Computed properties of TiHf2TaSe8 (P2/m)

The starting structure is that of HfSe2 (P-3m1), with 1/4 of the Hf replaced by Ta and 1/4 of the Hf replaced by Ti in one ordered arrangement.

We optimised the atoms and lattice with plane-wave r2SCAN+D3(BJ) in our DFT code, keeping the symmetry. We then ran LDA (VASP) on the result. For comparison we relaxed it with the hybrid HSE06+D3(BJ) (our DFT code) and rVV10 (our DFT code).

Computing times, on virtual CPUs of a shared AMD EPYC server
Method | k-points | One run
r2SCAN+D3(BJ) (our DFT code) | 5×9×3 | 2.7 min on 1 CPU
rVV10 (our DFT code) | 5×9×3 | 1.7 min on 1 CPU
LDA (VASP) | 5×9×3 | not given
r2SCAN+D3(BJ)+SOC (our DFT code) | 5×9×3 | 1.7 min on 8 CPUs
HSE06+D3(BJ) (our DFT code) | 5×9×3 | 1.7 min on 8 CPUs
One run is the wall time to compute the 12-atom cell from scratch, at fixed geometry with those k-points, plus any analysis of its bands, orbitals and charges, which differs between methods.

HSE06+D3(BJ) (our DFT code): In tests on layered crystals, this functional made a layer's own lattice about 1% too small, and put the layers about 3% too close. HSE06+D3(BJ) tends to make a metal's bands too wide and its moments too large, so a GGA is often nearer to measurement. The density of states is a broadened average over interpolated bands, and can be 20% or more from the value at the Fermi level itself.

The crystal is monoclinic (P2/m). Its primitive cell in extended XYZ format, in Å:
12
Lattice="6.3025 0 0.0037 0 3.6382 0 0.007 0 12.3453" pbc="T T T"
Ti 0 0 0
Se 1.055 1.819 4.569
Se 2.096 0 1.543
Se 1.051 1.819 10.834
Se 2.103 0 7.779
Se 4.207 0 4.57
Se 5.258 1.819 1.515
Se 4.213 0 10.806
Se 5.255 1.819 7.78
Hf 0.004 0 6.173
Hf 3.155 1.819 6.174
Ta 3.151 1.819 0.002

At 0 K, rVV10 finds no imaginary vibration at the zone centre.

Property | r2SCAN+D3(BJ) | HSE06+D3(BJ) | rVV10 | LDA
Formation energy (eV/atom) | −1.310 | −1.281 | −1.073 | n/a
Volume per atom (Å³) | 23.59 | 21.90 | 24.25 | n/a
Bulk modulus (GPa) | 37 | n/a | 38 | n/a
Density of states within 0.4 eV of E_F (states/eV per atom) | 0.33 | 0.24 | 0.38 | 0.38
Shear modulus (GPa) | 27 | n/a | 25 | n/a

It has no band gap in r2SCAN+D3(BJ), and the states at the Fermi level are mainly Ti d and Ta d. It has none in HSE06+D3(BJ) either. VdW-DF2 in the program VASP disagrees on the volume per atom, giving 26.67 Å³.